Relaxed structures: Ni5Al

In Ni5Al, one Al atom in 6 was replaced by Sn or Hg. All runs used one cell of 36 atoms, in which the atoms and the lattice relaxed.

Ni5Al (P-62m), spin-polarized, relaxed in r2SCAN+rVV10:
{"group": "P-62m", "cell": {"a": 4.302, "c": 4.021}, "sites": [["Al", "1a", 0, 0, 0], ["Ni", "2c", "1/3", "2/3", 0], ["Ni", "3g", 0, 0.6572, 0.5]]}

Sn substituting for Al in Ni5Al (P-62m), 1 in 6, spin-polarized, relaxed in r2SCAN:
{"group": "P-6m2", "cell": {"a": 7.517, "c": 8.116}, "sites": [["Al", "1b", 0, 0, 0.5], ["Al", "1c", "1/3", "2/3", 0], ["Al", "1d", "1/3", "2/3", 0.5], ["Al", "1e", "2/3", "1/3", 0], ["Al", "1f", "2/3", "1/3", 0.5], ["Ni", "6l", 0.3398, 0, 0], ["Ni", "6m", 0.3349, 0.0011, 0.5], ["Ni", "6n", 0.1053, 0.5527, 0.2514], ["Ni", "6n", 0.1172, 0.2344, 0.2559], ["Ni", "6n", 0.4386, 0.2193, 0.2506], ["Sn", "1a", 0, 0, 0]]}

Sn substituting for Al in Ni5Al (P-62m), 1 in 6, spin-polarized, relaxed in PBEsol:
{"group": "P-6m2", "cell": {"a": 7.48, "c": 8.1}, "sites": [["Al", "1b", 0, 0, 0.5], ["Al", "1c", "1/3", "2/3", 0], ["Al", "1d", "1/3", "2/3", 0.5], ["Al", "1e", "2/3", "1/3", 0], ["Al", "1f", "2/3", "1/3", 0.5], ["Ni", "6l", 0, 0.3394, 0], ["Ni", "6m", 0.3349, 0.0011, 0.5], ["Ni", "6n", 0.1057, 0.5528, 0.2514], ["Ni", "6n", 0.1167, 0.2334, 0.2555], ["Ni", "6n", 0.439, 0.2195, 0.2505], ["Sn", "1a", 0, 0, 0]]}

Sn substituting for Al in Ni5Al (P-62m), 1 in 6, spin-polarized, relaxed in r2SCAN+rVV10:
{"group": "P-6m2", "cell": {"a": 7.492, "c": 8.091}, "sites": [["Al", "1b", 0, 0, 0.5], ["Al", "1c", "1/3", "2/3", 0], ["Al", "1d", "1/3", "2/3", 0.5], ["Al", "1e", "2/3", "1/3", 0], ["Al", "1f", "2/3", "1/3", 0.5], ["Ni", "6l", 0, 0.3397, 0], ["Ni", "6m", 0.3349, 0.0011, 0.5], ["Ni", "6n", 0.1054, 0.5527, 0.2514], ["Ni", "6n", 0.1171, 0.2342, 0.2558], ["Ni", "6n", 0.4386, 0.2193, 0.2505], ["Sn", "1a", 0, 0, 0]]}

Hg substituting for Al in Ni5Al (P-62m), 1 in 6, spin-polarized, relaxed in r2SCAN:
{"group": "P-6m2", "cell": {"a": 7.515, "c": 8.14}, "sites": [["Al", "1b", 0, 0, 0.5], ["Al", "1c", "1/3", "2/3", 0], ["Al", "1d", "1/3", "2/3", 0.5], ["Al", "1e", "2/3", "1/3", 0], ["Al", "1f", "2/3", "1/3", 0.5], ["Hg", "1a", 0, 0, 0], ["Ni", "6l", 0.3421, 0.0002, 0], ["Ni", "6m", 0.3353, 0.0013, 0.5], ["Ni", "6n", 0.1057, 0.5529, 0.2511], ["Ni", "6n", 0.1168, 0.2336, 0.2581], ["Ni", "6n", 0.4383, 0.2192, 0.2504]]}

Hg substituting for Al in Ni5Al (P-62m), 1 in 6, spin-polarized, relaxed in PBEsol:
{"group": "P-6m2", "cell": {"a": 7.477, "c": 8.119}, "sites": [["Al", "1b", 0, 0, 0.5], ["Al", "1c", "1/3", "2/3", 0], ["Al", "1d", "1/3", "2/3", 0.5], ["Al", "1e", "2/3", "1/3", 0], ["Al", "1f", "2/3", "1/3", 0.5], ["Hg", "1a", 0, 0, 0], ["Ni", "6l", 0.0002, 0.3407, 0], ["Ni", "6m", 0.3354, 0.0013, 0.5], ["Ni", "6n", 0.1057, 0.5528, 0.2514], ["Ni", "6n", 0.1167, 0.2335, 0.2571], ["Ni", "6n", 0.4386, 0.2193, 0.2505]]}

Hg substituting for Al in Ni5Al (P-62m), 1 in 6, spin-polarized, relaxed in r2SCAN+rVV10:
{"group": "P-6m2", "cell": {"a": 7.49, "c": 8.114}, "sites": [["Al", "1b", 0, 0, 0.5], ["Al", "1c", "1/3", "2/3", 0], ["Al", "1d", "1/3", "2/3", 0.5], ["Al", "1e", "2/3", "1/3", 0], ["Al", "1f", "2/3", "1/3", 0.5], ["Hg", "1a", 0, 0, 0], ["Ni", "6l", 0.3418, 0.0001, 0], ["Ni", "6m", 0.3353, 0.0013, 0.5], ["Ni", "6n", 0.1057, 0.5529, 0.2512], ["Ni", "6n", 0.1167, 0.2335, 0.2579], ["Ni", "6n", 0.4383, 0.2191, 0.2503]]}
